Computed properties of Mg2Cd3Zn3O8 (P3m1)

The starting structure is that of ZnO (P6_3mc), with 3/8 of the Zn replaced by Cd and 1/4 of the Zn replaced by Mg in one ordered arrangement.

Structure relaxed by PBEsol in the program VASP. Also run on that structure: the hybrid HSE06@PBE (GPAW). Relaxed separately: the machine-learned potential SevenNet-0.

Computing times, on virtual CPUs of a shared server
Method | k-points | One run
PBEsol (VASP) | 9×9×1 | not given
HSE06@PBE (GPAW) | 5×5×1 | 5.4 min on 6 CPUs
SevenNet-0 | n/a | under 1 s on 1 CPU
One run is the wall time to compute the 16-atom cell from scratch, at fixed geometry with those k-points, plus any analysis of its bands, orbitals and charges, which differs between methods.

The crystal is trigonal (P3m1). Its primitive cell in fractional coordinates:
a, b, c = 3.354, 3.354, 22.042 Å; α, β, γ = 90°, 90°, 120°
O 0.6667 0.3333 0.2278
O 0.3333 0.6667 0.0847
O 0.6667 0.3333 0.4563
O 0.3333 0.6667 0.3427
O 0.6667 0.3333 0.7136
O 0.3333 0.6667 0.5994
O 0.6667 0.3333 0.9712
O 0.3333 0.6667 0.8564
Mg 0.3333 0.6667 0.996
Mg 0.6667 0.3333 0.3675
Zn 0.3333 0.6667 0.254
Zn 0.6667 0.3333 0.6253
Zn 0.6667 0.3333 0.8825
Cd 0.6667 0.3333 0.1277
Cd 0.3333 0.6667 0.4993
Cd 0.3333 0.6667 0.7562

Mg has 4 O at 1.96 to 2.01 Å; Zn has 4 O at 1.95 to 2.02 Å; Cd has 4 O at 2.15 to 2.21 Å.

Method | Band gap (eV) | Formation energy (eV/atom) | Volume per atom (Å³) | Bulk modulus (GPa)
PBEsol | 0.28 | −1.582 | 13.42 | n/a
HSE06@PBE | 1.69 | n/a | n/a | n/a
SevenNet-0 | n/a | −1.569 | 14.01 | 107

The PBEsol gap is so narrow that the bands may be crossed or inverted.

At 0 K, SevenNet-0 finds no imaginary vibration in a supercell of 64 atoms.